Orthorhombic MgCdHf2O6 from first principles

MgCdHf2O6 was modelled from MgCdSn2O6 (Pmn21; itself made from CdSnO3 by substitution) by replacing Sn by Hf.

PBEsol: plane-wave DFT (VASP), gave the structure
HSE06@PBE: hybrid DFT (GPAW), at the PBEsol geometry
PET-OMAD-S: machine-learned potential, relaxed for itself

Computing times, on virtual CPUs of a shared server
Method | k-points | One run
PBEsol (VASP) | 4×6×6 | not given
HSE06@PBE (GPAW) | 2×3×3 | 7.2 min on 6 CPUs
PET-OMAD-S | n/a | under 1 s on 1 CPU
One run is the wall time to compute the 20-atom cell from scratch, at fixed geometry with those k-points, plus any analysis of its bands, orbitals and charges, which differs between methods.

A machine-learned potential finds that this structure, once disturbed, distorts and gains at least 5 meV per atom.

{"space_group": "Pmn21 (No. 31)", "abc_angstrom": [7.831, 5.564, 5.365], "angles": [90, 90, 90], "sites": [["O", "2a", 0, 0.8015, 0.6394], ["O", "4b", 0.3191, 0.0748, 0.6698], ["O", "4b", 0.1885, 0.4484, 0.3062], ["O", "2a", 0, 0.3208, 0.8972], ["Mg", "2a", 0, 0.6957, 0.012], ["Cd", "2a", 0, 0.2092, 0.4963], ["Hf", "4b", 0.2508, 0.2441, 0.0015]]}

Hf has 6 O at 2.05 to 2.10 Å; Mg has 4 O at 2.08 to 2.18 Å; Cd has 8 O at 2.23 to 2.77 Å.

At 0 K, PET-OMAD-S finds it unstable, with imaginary vibration at the zone centre (down to 88i cm⁻¹).

Band gap (eV): PBEsol gives 3.16, HSE06@PBE gives 4.82
Formation energy (eV/atom): PBEsol gives −2.922
Volume per atom (Å³): PBEsol gives 11.69, PET-OMAD-S gives 11.71
Harmonic-mean electron mass (m_e): PBEsol gives 0.399

In PBEsol the gap is direct; the valence edge is mainly O p; the conduction edge is mainly Cd s and O s.